Relaxed structures: Nb4Mn5Al

Films of Nb4Mn5Al with (110) faces were cut to different thicknesses. Each has the bulk's composition, and bare surfaces. The in-plane lattice was held at the bulk's, and all atoms relaxed.

The (110) surface of Nb4Mn5Al (P4/mmm), 4.3 Å film, spin-polarized, relaxed in PBEsol:
20
Lattice="14.8301 0 0 0 4.2778 0 0 0 15.1389" pbc="T T F"
Al 7.415 2.139 6.081
Nb 4.61 2.139 6.404
Nb 10.221 2.139 6.404
Nb 1.496 2.139 6.455
Nb 13.334 2.139 6.455
Mn 0 0 6.758
Mn 3.085 0 6.778
Mn 6.082 0 6.775
Mn 8.749 0 6.775
Mn 11.745 0 6.778
Mn 0 2.139 8.381
Mn 3.085 2.139 8.361
Mn 6.082 2.139 8.364
Mn 8.749 2.139 8.364
Mn 11.745 2.139 8.361
Nb 1.496 0 8.684
Nb 4.61 0 8.735
Nb 10.221 0 8.735
Nb 13.334 0 8.684
Al 7.415 0 9.058

The (110) surface of Nb4Mn5Al (P4/mmm), 6.4 Å film, spin-polarized, relaxed in PBEsol:
30
Lattice="14.8301 0 0 0 4.2778 0 0 0 17.2779" pbc="T T F"
Nb 1.507 2.139 6.442
Nb 4.545 2.139 6.42
Al 7.415 2.139 6.375
Nb 10.285 2.139 6.42
Nb 13.323 2.139 6.442
Mn 6.005 0 6.584
Mn 8.825 0 6.584
Mn 0 0 6.653
Mn 3.057 0 6.651
Mn 11.773 0 6.651
Nb 1.517 0 8.639
Nb 4.557 0 8.639
Al 7.415 0 8.639
Nb 10.273 0 8.639
Nb 13.313 0 8.639
Mn 0 2.139 8.639
Mn 2.992 2.139 8.639
Mn 5.914 2.139 8.639
Mn 8.916 2.139 8.639
Mn 11.839 2.139 8.639
Mn 0 0 10.625
Mn 3.057 0 10.627
Mn 11.773 0 10.627
Mn 6.005 0 10.694
Mn 8.825 0 10.694
Nb 1.507 2.139 10.836
Nb 13.323 2.139 10.836
Nb 4.545 2.139 10.858
Al 7.415 2.139 10.903
Nb 10.285 2.139 10.858

The (110) surface of Nb4Mn5Al (P4/mmm), 8.6 Å film, spin-polarized, relaxed in PBEsol:
40
Lattice="14.8301 0 0 0 4.2778 0 0 0 19.4168" pbc="T T F"
Al 7.415 2.139 6.283
Nb 4.554 2.139 6.439
Nb 10.276 2.139 6.439
Nb 1.509 2.139 6.455
Nb 13.321 2.139 6.455
Mn 0 0 6.658
Mn 3.057 0 6.672
Mn 6.086 0 6.665
Mn 8.744 0 6.665
Mn 11.773 0 6.672
Mn 5.94 2.139 8.525
Mn 8.89 2.139 8.525
Nb 1.514 0 8.634
Nb 4.547 0 8.644
Nb 10.283 0 8.644
Nb 13.316 0 8.634
Mn 0 2.139 8.606
Mn 3.003 2.139 8.601
Mn 11.827 2.139 8.601
Al 7.415 0 8.795
Al 7.415 2.139 10.622
Mn 0 0 10.811
Mn 3.003 0 10.816
Mn 11.827 0 10.816
Nb 1.514 2.139 10.783
Nb 4.547 2.139 10.772
Nb 10.283 2.139 10.772
Nb 13.316 2.139 10.783
Mn 5.94 0 10.892
Mn 8.89 0 10.892
Mn 3.057 2.139 12.745
Mn 11.773 2.139 12.745
Mn 0 2.139 12.759
Mn 6.086 2.139 12.752
Mn 8.744 2.139 12.752
Nb 1.509 0 12.961
Nb 4.554 0 12.978
Nb 10.276 0 12.978
Nb 13.321 0 12.961
Al 7.415 0 13.134
